Relaxed structures: Co4NiSi10

The amount of Ir in Co4NiSi10 was varied, by putting it in place of one Co atom (site 2 of 2) in cells of 60, 30 and 15 atoms. In each cell the atoms and the lattice relaxed.

Co4NiSi10 (I4/mmm), relaxed in r2SCAN:
{"group": "I4/mmm", "cell": {"a": 3.763, "c": 26.622}, "sites": [["Co", "4e", 0, 0, 0.2], ["Co", "4e", 0, 0, 0.4004], ["Ni", "2a", 0, 0, 0], ["Si", "4d", 0, 0.5, 0.25], ["Si", "8g", 0, 0.5, 0.0513], ["Si", "8g", 0, 0.5, 0.1505]]}

Co4NiSi10 (I4/mmm), relaxed in HSE06:
{"group": "I4/mmm", "cell": {"a": 3.751, "c": 26.553}, "sites": [["Co", "4e", 0, 0, 0.2], ["Co", "4e", 0, 0, 0.4005], ["Ni", "2a", 0, 0, 0], ["Si", "4d", 0, 0.5, 0.25], ["Si", "8g", 0, 0.5, 0.0515], ["Si", "8g", 0, 0.5, 0.1506]]}

Ir substituting for Co (site 2 of 2) in Co4NiSi10 (I4/mmm), 6.25% Ir, relaxed in r2SCAN:
60
Lattice="-0.0008 -7.546 0.0001 7.546 0.0008 -0.0001 -1.8868 -1.8868 13.3783" pbc="T T T"
Ni 3.775 -7.543 0.024
Ni 7.543 -7.543 0.007
Ni 3.775 -3.775 0.007
Ni 7.543 -3.775 0.001
Si 1.883 -7.543 1.369
Si 5.66 -7.543 1.376
Si -0.003 -5.659 1.372
Si 3.775 -5.657 1.376
Si 1.885 -3.776 1.366
Si 5.659 -3.775 1.372
Si -0.003 -1.888 1.366
Si 3.776 -1.889 1.369
Co 1.884 -1.888 2.638
Co 1.884 -5.658 2.652
Co 5.66 -5.658 2.664
Co 5.66 -1.888 2.652
Si 1.885 -7.553 3.995
Si 5.659 -7.55 4.007
Si 0.002 -5.659 4.007
Si 3.768 -5.659 4.007
Si 1.886 -3.768 3.996
Si 5.66 -3.77 4.007
Si 0.005 -1.887 3.996
Si 3.766 -1.887 3.995
Co 0.012 -7.56 5.325
Co 3.758 -7.56 5.323
Co 0.014 -3.759 5.326
Co 3.759 -3.76 5.325
Si 5.657 -7.636 6.607
Si 0.09 -5.66 6.607
Si 3.682 -5.661 6.607
Si 5.659 -3.681 6.607
Si 1.885 -7.555 6.686
Si 1.887 -3.763 6.687
Si 0.01 -1.886 6.687
Si 3.764 -1.887 6.686
Co 1.886 -5.659 8.031
Ir 5.66 -5.658 8.018
Co 1.886 -1.886 8.031
Co 5.66 -1.886 8.031
Si 1.885 -7.555 9.361
Si 5.66 -7.628 9.433
Si 0.082 -5.658 9.436
Si 3.689 -5.658 9.433
Si 1.886 -3.764 9.363
Si 5.661 -3.69 9.435
Si 0.009 -1.886 9.363
Si 3.764 -1.887 9.361
Co 0.01 -7.556 10.744
Co 3.761 -7.556 10.741
Co 0.011 -3.762 10.747
Co 3.762 -3.762 10.744
Si 1.886 -7.553 12.032
Si 5.658 -7.547 12.023
Si 0.002 -5.661 12.025
Si 3.771 -5.66 12.023
Si 1.887 -3.764 12.035
Si 5.658 -3.77 12.025
Si 0.008 -1.885 12.035
Si 3.766 -1.885 12.032

Ir substituting for Co (site 2 of 2) in Co4NiSi10 (I4/mmm), 6.25% Ir, relaxed in PBEsol:
60
Lattice="-0.0001 -7.544 0 7.544 0.0001 0 -1.886 -1.886 13.3708" pbc="T T T"
Ni 3.775 -7.541 0.024
Ni 7.541 -7.541 0.007
Ni 3.775 -3.774 0.007
Ni 7.541 -3.774 0.001
Si 1.883 -7.541 1.368
Si 5.66 -7.541 1.375
Si -0.003 -5.658 1.371
Si 3.775 -5.656 1.375
Si 1.884 -3.775 1.364
Si 5.658 -3.774 1.371
Si -0.003 -1.887 1.364
Si 3.775 -1.889 1.368
Co 1.884 -1.888 2.637
Co 1.884 -5.657 2.652
Co 5.659 -5.657 2.664
Co 5.659 -1.888 2.652
Si 1.885 -7.551 3.994
Si 5.658 -7.548 4.005
Si 0.002 -5.657 4.006
Si 3.768 -5.658 4.005
Si 1.886 -3.767 3.994
Si 5.659 -3.769 4.006
Si 0.005 -1.886 3.994
Si 3.765 -1.887 3.994
Co 0.013 -7.558 5.322
Co 3.757 -7.559 5.32
Co 0.015 -3.757 5.324
Co 3.758 -3.758 5.322
Si 5.656 -7.633 6.604
Si 0.09 -5.659 6.605
Si 3.683 -5.66 6.604
Si 5.657 -3.682 6.605
Si 1.886 -7.554 6.683
Si 1.887 -3.761 6.684
Si 0.011 -1.885 6.684
Si 3.762 -1.886 6.683
Co 1.886 -5.657 8.026
Ir 5.659 -5.657 8.014
Co 1.886 -1.886 8.026
Co 5.658 -1.886 8.026
Si 1.885 -7.554 9.355
Si 5.659 -7.627 9.426
Si 0.083 -5.656 9.429
Si 3.689 -5.657 9.426
Si 1.886 -3.762 9.357
Si 5.66 -3.689 9.429
Si 0.009 -1.886 9.357
Si 3.762 -1.887 9.355
Co 0.011 -7.554 10.736
Co 3.761 -7.555 10.732
Co 0.012 -3.76 10.74
Co 3.761 -3.761 10.736
Si 1.887 -7.551 12.024
Si 5.657 -7.545 12.015
Si 0.002 -5.659 12.019
Si 3.771 -5.659 12.015
Si 1.887 -3.764 12.028
Si 5.657 -3.77 12.019
Si 0.008 -1.885 12.028
Si 3.765 -1.885 12.024

Ir substituting for Co (site 2 of 2) in Co4NiSi10 (I4/mmm), 6.25% Ir, relaxed in HSE06:
60
Lattice="-0.0003 -7.5217 -0.0001 7.5217 0.0003 0.0001 -1.8803 -1.8803 13.3464" pbc="T T T"
Ni 3.763 -7.519 0.024
Ni 7.519 -7.52 0.008
Ni 3.763 -3.763 0.008
Ni 7.52 -3.763 0.002
Si 1.877 -7.52 1.369
Si 5.642 -7.519 1.374
Si -0.003 -5.641 1.371
Si 3.763 -5.64 1.374
Si 1.878 -3.763 1.366
Si 5.641 -3.763 1.371
Si -0.002 -1.883 1.366
Si 3.763 -1.883 1.369
Co 1.879 -5.64 2.642
Co 1.879 -1.882 2.634
Co 5.642 -1.882 2.642
Co 5.642 -5.64 2.656
Si 1.88 -7.524 3.986
Si 5.642 -7.527 3.996
Si 0.004 -5.641 3.997
Si 3.755 -5.64 3.996
Si 1.88 -3.76 3.987
Si 5.641 -3.756 3.997
Si 0.001 -1.881 3.987
Si 3.758 -1.88 3.986
Co 0.014 -7.536 5.31
Co 3.746 -7.536 5.308
Co 0.014 -3.746 5.311
Co 3.746 -3.746 5.31
Si 5.64 -7.613 6.59
Si 0.092 -5.642 6.591
Si 3.669 -5.642 6.59
Si 5.64 -3.669 6.591
Si 1.88 -7.529 6.669
Si 1.881 -3.752 6.67
Si 0.009 -1.88 6.67
Si 3.753 -1.88 6.669
Co 1.88 -5.641 8.013
Ir 5.642 -5.64 7.996
Co 1.88 -1.88 8.011
Co 5.642 -1.88 8.013
Si 1.88 -7.53 9.339
Si 1.88 -3.752 9.34
Si 0.008 -1.88 9.34
Si 3.752 -1.88 9.339
Si 5.642 -7.603 9.411
Si 0.082 -5.639 9.413
Si 3.679 -5.64 9.411
Si 5.643 -3.679 9.413
Co 0.011 -7.532 10.722
Co 3.75 -7.532 10.719
Co 0.011 -3.75 10.726
Co 3.75 -3.749 10.722
Si 1.881 -7.527 12.001
Si 5.641 -7.523 11.993
Si 0.003 -5.643 11.995
Si 3.759 -5.642 11.993
Si 1.881 -3.753 12.004
Si 5.64 -3.758 11.996
Si 0.007 -1.879 12.004
Si 3.756 -1.879 12.001

Ir substituting for Co (site 2 of 2) in Co4NiSi10 (I4/mmm), 12.5% Ir, relaxed in r2SCAN:
{"group": "Amm2", "cell": {"a": 5.355, "b": 5.354, "c": 26.849}, "sites": [["Co", "2a", 0, 0, 0.1998], ["Co", "2a", 0, 0, 0.4011], ["Co", "2a", 0, 0, 0.5972], ["Co", "2a", 0, 0, 0.8022], ["Co", "2b", 0.5, 0, 0.0973], ["Co", "2b", 0.5, 0, 0.3021], ["Co", "2b", 0.5, 0, 0.9014], ["Ir", "2b", 0.5, 0, 0.7002], ["Ni", "2a", 0, 0, 0.9995], ["Ni", "2b", 0.5, 0, 0.499], ["Si", "8f", 0.2401, 0.2402, 0.2534], ["Si", "8f", 0.2408, 0.2409, 0.147], ["Si", "8f", 0.2496, 0.2499, 0.9489], ["Si", "8f", 0.2506, 0.2494, 0.8514], ["Si", "8f", 0.2509, 0.2491, 0.5495]]}

Ir substituting for Co (site 2 of 2) in Co4NiSi10 (I4/mmm), 12.5% Ir, relaxed in PBEsol:
{"group": "Amm2", "cell": {"a": 5.352, "b": 5.353, "c": 26.833}, "sites": [["Co", "2a", 0, 0, 0.1978], ["Co", "2a", 0, 0, 0.4027], ["Co", "2a", 0, 0, 0.5989], ["Co", "2a", 0, 0, 0.8002], ["Co", "2b", 0.5, 0, 0.0986], ["Co", "2b", 0.5, 0, 0.6979], ["Co", "2b", 0.5, 0, 0.9027], ["Ir", "2b", 0.5, 0, 0.2998], ["Ni", "2a", 0, 0, 0.0005], ["Ni", "2b", 0.5, 0, 0.501], ["Si", "8f", 0.2403, 0.2403, 0.7467], ["Si", "8f", 0.2409, 0.2409, 0.853], ["Si", "8f", 0.2496, 0.2499, 0.0511], ["Si", "8f", 0.2506, 0.2494, 0.1487], ["Si", "8f", 0.2509, 0.2491, 0.4505]]}

Ir substituting for Co (site 2 of 2) in Co4NiSi10 (I4/mmm), 12.5% Ir, relaxed in HSE06:
{"group": "Amm2", "cell": {"a": 5.336, "b": 5.334, "c": 26.81}, "sites": [["Co", "2a", 0, 0, 0.1997], ["Co", "2a", 0, 0, 0.4012], ["Co", "2a", 0, 0, 0.597], ["Co", "2a", 0, 0, 0.8024], ["Co", "2b", 0.5, 0, 0.097], ["Co", "2b", 0.5, 0, 0.3023], ["Co", "2b", 0.5, 0, 0.9015], ["Ir", "2b", 0.5, 0, 0.7003], ["Ni", "2a", 0, 0, 0.9994], ["Ni", "2b", 0.5, 0, 0.499], ["Si", "8f", 0.24, 0.2402, 0.2536], ["Si", "8f", 0.241, 0.2411, 0.1468], ["Si", "8f", 0.2498, 0.2499, 0.9488], ["Si", "8f", 0.2502, 0.2498, 0.8515], ["Si", "8f", 0.2507, 0.2492, 0.5494]]}

Ir substituting for Co (site 2 of 2) in Co4NiSi10 (I4/mmm), 25% Ir, relaxed in r2SCAN:
15
Lattice="0 -3.7766 0 -3.7766 0 0 1.8883 -1.8883 -13.741" pbc="T T T"
Ni -1.888 -1.888 -13.699
Si -1.888 -3.777 -12.334
Si 0 -1.888 -12.334
Co 0 -3.777 -11.048
Si -1.888 -3.777 -9.703
Si 0 -1.888 -9.703
Co -1.888 -1.888 -8.374
Si -1.888 -3.777 -7.078
Si 0 -1.888 -7.078
Ir 0 -3.777 -5.492
Si -1.888 -3.777 -3.93
Si 0 -1.888 -3.93
Co -1.888 -1.888 -2.605
Si -1.888 -3.777 -1.311
Si 0 -1.888 -1.311

Ir substituting for Co (site 2 of 2) in Co4NiSi10 (I4/mmm), 25% Ir, relaxed in PBEsol:
15
Lattice="0 -3.78 0 -3.78 0 0 1.89 -1.89 -13.7147" pbc="T T T"
Ni -1.89 -1.89 -13.67
Si -1.89 -3.78 -12.31
Si 0 -1.89 -12.31
Co 0 -3.78 -11.028
Si -1.89 -3.78 -9.683
Si 0 -1.89 -9.683
Co -1.89 -1.89 -8.36
Si -1.89 -3.78 -7.06
Si 0 -1.89 -7.06
Ir 0 -3.78 -5.483
Si -1.89 -3.78 -3.927
Si 0 -1.89 -3.927
Co -1.89 -1.89 -2.598
Si -1.89 -3.78 -1.309
Si 0 -1.89 -1.309

Ir substituting for Co (site 2 of 2) in Co4NiSi10 (I4/mmm), 25% Ir, relaxed in HSE06:
15
Lattice="0 -3.7597 0 -3.7597 0 0 1.8799 -1.8799 -13.7451" pbc="T T T"
Ni -1.88 -1.88 -13.705
Si -1.88 -3.76 -12.335
Si 0 -1.88 -12.335
Co 0 -3.76 -11.051
Si -1.88 -3.76 -9.705
Si 0 -1.88 -9.705
Co -1.88 -1.88 -8.38
Si -1.88 -3.76 -7.084
Si 0 -1.88 -7.084
Ir 0 -3.76 -5.493
Si -1.88 -3.76 -3.929
Si 0 -1.88 -3.929
Co -1.88 -1.88 -2.601
Si -1.88 -3.76 -1.314
Si 0 -1.88 -1.314
